Relaxed structures: TlBr

Films of TlBr were cut with (10-10) or (11-20) faces. Each has the bulk's composition, and bare surfaces. The in-plane lattice was held at the bulk's, and all atoms relaxed.

TlBr (P63/mmc), relaxed in HSE06:
{"group": "P6_3/mmc", "cell": {"a": 4.632, "c": 8.272}, "sites": [["Br", "2a", 0, 0, 0], ["Tl", "2c", "1/3", "2/3", 0.25]]}

TlBr (P63/mmc), relaxed in r2SCAN+rVV10+SOC:
{"group": "P6_3/mmc", "cell": {"a": 4.432, "c": 8.269}, "sites": [["Br", "2a", 0, 0, 0], ["Tl", "2c", "1/3", "2/3", 0.25]]}

The (10-10) surface of TlBr (P63/mmc), 11.6 Å film, relaxed in HSE06:
12
Lattice="4.6335 0 0 0 8.2706 0 0 0 23.3469" pbc="T T F"
Tl 0 2.068 6.574
Br 2.317 0.09 7.702
Br 2.317 4.045 7.702
Tl 0 6.203 8.899
Tl 2.317 2.068 10.447
Br 0 0 11.673
Br 0 4.135 11.673
Tl 2.317 6.203 12.9
Tl 0 2.068 14.448
Br 2.317 4.225 15.645
Br 2.317 8.181 15.645
Tl 0 6.203 16.773

The (10-10) surface of TlBr (P63/mmc), 11.6 Å film, relaxed in PBEsol:
12
Lattice="4.4782 0 0 0 8.0748 0 0 0 23.3469" pbc="T T F"
Tl 0 2.019 6.702
Br 2.239 0.072 7.825
Br 2.239 3.966 7.825
Tl 0 6.056 9.022
Tl 2.239 2.019 10.469
Br 0 0 11.673
Br 0 4.037 11.673
Tl 2.239 6.056 12.878
Tl 0 2.019 14.325
Br 2.239 4.109 15.522
Br 2.239 8.003 15.522
Tl 0 6.056 16.644

The (10-10) surface of TlBr (P63/mmc), 11.6 Å film, relaxed in r2SCAN:
12
Lattice="4.5434 0 0 0 8.2863 0 0 0 23.3469" pbc="T T F"
Tl 0 2.072 6.624
Br 2.272 0.087 7.772
Br 2.272 4.057 7.772
Tl 0 6.215 8.974
Tl 2.272 2.072 10.46
Br 0 0 11.673
Br 0 4.143 11.673
Tl 2.272 6.215 12.887
Tl 0 2.072 14.373
Br 2.272 4.23 15.574
Br 2.272 8.2 15.574
Tl 0 6.215 16.723

The (10-10) surface of TlBr (P63/mmc), 11.6 Å film, relaxed in r2SCAN+rVV10+SOC:
12
Lattice="4.433 0 0 0 8.2674 0 0 0 23.3469" pbc="T T F"
Tl 0 2.067 6.675
Br 2.216 0.083 7.838
Br 2.216 4.051 7.838
Tl 0 6.201 9.043
Tl 2.216 2.067 10.472
Br 0 0 11.673
Br 0 4.134 11.673
Tl 2.216 6.201 12.875
Tl 0 2.067 14.304
Br 2.216 4.217 15.509
Br 2.216 8.185 15.509
Tl 0 6.201 16.672

The (11-20) surface of TlBr (P63/mmc), 11.2 Å film, relaxed in HSE06:
20
Lattice="8.2706 0 0 0 8.0255 0 0 0 21.9607" pbc="T T F"
Tl 6.203 1.665 6.405
Tl 2.068 6.361 6.405
Br 0 4.013 6.539
Br 4.135 4.013 6.539
Br 0 0 8.544
Br 4.135 0 8.544
Tl 2.068 2.618 8.687
Tl 6.203 5.407 8.687
Tl 6.203 1.364 10.98
Br 0 4.013 10.98
Br 4.135 4.013 10.98
Tl 2.068 6.661 10.98
Tl 2.068 2.618 13.274
Tl 6.203 5.407 13.274
Br 0 0 13.417
Br 4.135 0 13.417
Br 0 4.013 15.422
Br 4.135 4.013 15.422
Tl 6.203 1.665 15.556
Tl 2.068 6.361 15.556

The (11-20) surface of TlBr (P63/mmc), 11.2 Å film, relaxed in PBEsol:
20
Lattice="8.0748 0 0 0 7.7565 0 0 0 21.9607" pbc="T T F"
Tl 6.056 1.559 6.551
Tl 2.019 6.198 6.551
Br 0 3.878 6.654
Br 4.037 3.878 6.654
Br 0 0 8.636
Br 4.037 0 8.636
Tl 2.019 2.554 8.766
Tl 6.056 5.203 8.766
Tl 6.056 1.296 10.98
Br 0 3.878 10.98
Br 4.037 3.878 10.98
Tl 2.019 6.461 10.98
Tl 2.019 2.554 13.195
Tl 6.056 5.203 13.195
Br 0 0 13.325
Br 4.037 0 13.325
Br 0 3.878 15.307
Br 4.037 3.878 15.307
Tl 6.056 1.559 15.41
Tl 2.019 6.198 15.41

The (11-20) surface of TlBr (P63/mmc), 11.2 Å film, relaxed in r2SCAN:
20
Lattice="8.2863 0 0 0 7.8694 0 0 0 21.9607" pbc="T T F"
Tl 6.215 1.594 6.47
Tl 2.072 6.276 6.47
Br 0 3.935 6.605
Br 4.143 3.935 6.605
Br 0 0 8.593
Br 4.143 0 8.593
Tl 2.072 2.583 8.736
Tl 6.215 5.286 8.736
Tl 6.215 1.317 10.98
Br 0 3.935 10.98
Br 4.143 3.935 10.98
Tl 2.072 6.553 10.98
Tl 2.072 2.583 13.225
Tl 6.215 5.286 13.225
Br 0 0 13.367
Br 4.143 0 13.367
Br 0 3.935 15.356
Br 4.143 3.935 15.356
Tl 6.215 1.594 15.491
Tl 2.072 6.276 15.491

The (11-20) surface of TlBr (P63/mmc), 11.2 Å film, relaxed in r2SCAN+rVV10+SOC:
20
Lattice="8.2674 0 0 0 7.6781 0 0 0 21.9607" pbc="T T F"
Tl 6.201 1.524 6.536
Tl 2.067 6.154 6.536
Br 0 3.839 6.658
Br 4.134 3.839 6.658
Br 0 0 8.648
Br 4.134 0 8.648
Tl 2.067 2.534 8.78
Tl 6.201 5.144 8.78
Tl 6.201 1.269 10.98
Br 0 3.839 10.98
Br 4.134 3.839 10.98
Tl 2.067 6.409 10.98
Tl 2.067 2.534 13.181
Tl 6.201 5.144 13.181
Br 0 0 13.313
Br 4.134 0 13.313
Br 0 3.839 15.303
Br 4.134 3.839 15.303
Tl 6.201 1.524 15.425
Tl 2.067 6.154 15.425
